Relaxed structures: ZrSnS4

In a sheet of ZrSnS4, a fraction x of the Zr atoms was replaced by Ti. Every composition used one cell of 12 atoms with 2 of these sites, and the atoms and the in-plane lattice relaxed.

A sheet of ZrTiSn2S8, relaxed in r2SCAN (VASP):
12
Lattice="0 -7.2171 0 6.3454 3.6085 0 0 0 15.9149" pbc="T T F"
S 2.15 -3.609 6.484
S 5.356 -1.878 6.531
S 2.074 0 6.538
S 5.356 1.878 6.531
Zr 0 -3.609 7.957
Sn 3.173 -1.804 7.957
Ti 0 0 7.957
Sn 3.173 1.804 7.957
S 0.989 -5.486 9.384
S 4.271 -3.609 9.377
S 0.989 -1.731 9.384
S 4.195 0 9.43

A sheet of ZrTiSn2S8, relaxed in LDA (CP2K):
12
Lattice="0 -7.0423 0 6.2316 3.5212 0 0 0 15.9149" pbc="T T F"
S 2.089 -3.521 6.474
S 5.269 -1.838 6.521
S 2.009 0 6.537
S 5.269 1.838 6.521
Zr 0 -3.521 7.957
Sn 3.116 -1.761 7.957
Ti 0 0 7.957
Sn 3.116 1.761 7.957
S 0.962 -5.359 9.394
S 4.222 -3.521 9.378
S 0.962 -1.684 9.394
S 4.143 0 9.441

A sheet of TiSnS4, relaxed in r2SCAN (VASP):
12
Lattice="0 -7.0905 0 6.2554 3.5453 0 0 0 15.8821" pbc="T T F"
S 2.036 -3.545 6.503
S 5.314 -1.773 6.541
S 2.036 0 6.503
S 5.314 1.773 6.541
Ti 0 -3.545 7.941
Sn 3.128 -1.773 7.941
Ti 0 0 7.941
Sn 3.128 1.773 7.941
S 0.942 -5.318 9.341
S 0.942 -1.773 9.341
S 4.22 -3.545 9.379
S 4.22 0 9.379
